Relaxed structures: Cs4PbSnSe6

Biaxial strain was applied to Cs4PbSnSe6 in the (001) plane. Positive strain is tensile. Indices refer to the conventional cell of the ordered crystal (Cm). The atoms and the rest of the lattice relaxed, so that the only stress is the imposed one.

Cs4PbSnSe6 (Cm), +1% biaxial strain in the (001) plane, relaxed in PBE (GPAW):
{"group": "Cm", "cell": {"a": 15.467, "b": 7.729, "c": 10.926, "beta": 125.92}, "sites": [["Cs", "2a", 0.0867, 0, 0.8703], ["Cs", "2a", 0.1826, 0.5, 0.3115], ["Cs", "2a", 0.3203, 0, 0.6864], ["Cs", "2a", 0.4174, 0.5, 0.1335], ["Pb", "2a", 0.1245, 0.5, 0.6896], ["Se", "2a", 0.119, 0.5, 0.9216], ["Se", "2a", 0.1992, 0, 0.2737], ["Se", "2a", 0.3049, 0.5, 0.7234], ["Se", "2a", 0.3809, 0, 0.0875], ["Se", "4b", 0.4942, 0.2565, 0.4949], ["Sn", "2a", 0.3761, 0, 0.3129]]}

Cs4PbSnSe6 (Cm), +2% biaxial strain in the (001) plane, relaxed in PBE (GPAW):
{"group": "Cm", "cell": {"a": 15.621, "b": 7.806, "c": 10.914, "beta": 126.33}, "sites": [["Cs", "2a", 0.086, 0, 0.8683], ["Cs", "2a", 0.1794, 0.5, 0.3083], ["Cs", "2a", 0.3244, 0, 0.6896], ["Cs", "2a", 0.4183, 0.5, 0.1355], ["Pb", "2a", 0.1252, 0.5, 0.6899], ["Se", "2a", 0.1219, 0.5, 0.924], ["Se", "2a", 0.1999, 0, 0.2739], ["Se", "2a", 0.3037, 0.5, 0.7224], ["Se", "2a", 0.3786, 0, 0.0856], ["Se", "4b", 0.4937, 0.2539, 0.4951], ["Sn", "2a", 0.3751, 0, 0.3123]]}

Cs4PbSnSe6 (Cm), +3% biaxial strain in the (001) plane, relaxed in PBE (GPAW):
{"group": "Cm", "cell": {"a": 15.774, "b": 7.882, "c": 10.909, "beta": 126.75}, "sites": [["Cs", "2a", 0.0852, 0, 0.8662], ["Cs", "2a", 0.1766, 0.5, 0.3059], ["Cs", "2a", 0.3276, 0, 0.6924], ["Cs", "2a", 0.419, 0.5, 0.1375], ["Pb", "2a", 0.1259, 0.5, 0.6902], ["Se", "2a", 0.1243, 0.5, 0.9259], ["Se", "2a", 0.2008, 0, 0.2741], ["Se", "2a", 0.3027, 0.5, 0.7222], ["Se", "2a", 0.3764, 0, 0.0836], ["Se", "4b", 0.4936, 0.2513, 0.4951], ["Sn", "2a", 0.3743, 0, 0.3117]]}

Cs4PbSnSe6 (Cm), +3% biaxial strain in the (001) plane, other dimensions held, relaxed in PBE (GPAW):
{"group": "Cm", "cell": {"a": 15.774, "b": 7.882, "c": 11.04, "beta": 126.21}, "sites": [["Cs", "2a", 0.0884, 0, 0.8714], ["Cs", "2a", 0.1776, 0.5, 0.3083], ["Cs", "2a", 0.3269, 0, 0.6876], ["Cs", "2a", 0.4162, 0.5, 0.1336], ["Pb", "2a", 0.1243, 0.5, 0.6878], ["Se", "2a", 0.1217, 0.5, 0.9204], ["Se", "2a", 0.2014, 0, 0.2746], ["Se", "2a", 0.3016, 0.5, 0.7208], ["Se", "2a", 0.3795, 0, 0.0901], ["Se", "4b", 0.4933, 0.251, 0.4955], ["Sn", "2a", 0.3758, 0, 0.3143]]}
